Computed properties of Ru5PtAg4Cu4 (P-1)

Ru5PtAg4Cu4 was derived from Co3Ag2Cu2 (C2/m; itself made from Ag by substitution) by replacing Co by Pt, then replacing 83.3% of the Pt by Ru in an ordered pattern.

The DFT code relaxed the cell in PBEsol, with the DFT code's soft PAW datasets, plane waves to 420 eV, Gaussian smearing of 0.1 eV. A copy was also relaxed with the hybrid HSE06 and the machine-learned potential SevenNet-l3i5.

Computing times, on virtual CPUs of a shared AMD EPYC server
Method | k-points | One run
PBEsol | 7×6×4 | 2.5 min on 1 CPU
r2SCAN | 7×6×4 | 70 s on 2 CPUs
HSEsol | 7×6×4 | 3.6 min on 12 CPUs
HSE06 | 7×6×4 | 1.9 min on 16 CPUs
SevenNet-l3i5 | n/a | under 1 s on 1 CPU
One run is the wall time to compute the 14-atom cell from scratch, at fixed geometry with those k-points, plus any analysis of its bands, orbitals and charges, which differs between methods.

HSE06 tends to make a metal's bands too wide and its moments too large, so a GGA is often nearer to measurement. The density of states is a broadened average over interpolated bands, and can be 20% or more from the value at the Fermi level itself.

Property | Method and value
Formation energy (eV/atom) | PBEsol gives 0.231, HSE06 gives 0.260, SevenNet-l3i5 gives 0.222
Volume per atom (Å³) | PBEsol gives 13.98, HSE06 gives 14.43, SevenNet-l3i5 gives 14.94
Bulk modulus (GPa) | SevenNet-l3i5 gives 149
Density of states within 0.4 eV of E_F (states/eV per atom) | PBEsol gives 0.87, HSE06 gives 0.60

It has no band gap in PBEsol, and the states at the Fermi level are mainly Ru d. It has none in HSEsol or HSE06 either.

At 0 K, r2SCAN in a DFT program finds no imaginary vibration at the zone centre. In PBEsol it is unstable against its elements.

The crystal is triclinic (P-1). Its primitive cell in extended XYZ format, in Å:
14
Lattice="-4.4529 1.3588 -0.0219 -0.0036 5.4235 -0.0011 0.7704 -2.7105 -8.1043" pbc="T T T"
Ru -1.633 -0.017 -3.014
Ru -1.611 2.735 -3.026
Ru 0.385 -1.355 -4.052
Ru -2.054 4.089 -5.113
Ru -2.075 1.337 -5.102
Pt 0.383 1.356 -4.053
Cu -0.072 -0.012 -6.275
Cu -0.077 2.72 -6.277
Cu -3.614 4.084 -1.852
Cu -3.609 1.351 -1.85
Ag -2.498 0.002 -7.526
Ag -2.497 2.714 -7.506
Ag -1.188 4.07 -0.602
Ag -1.189 1.358 -0.622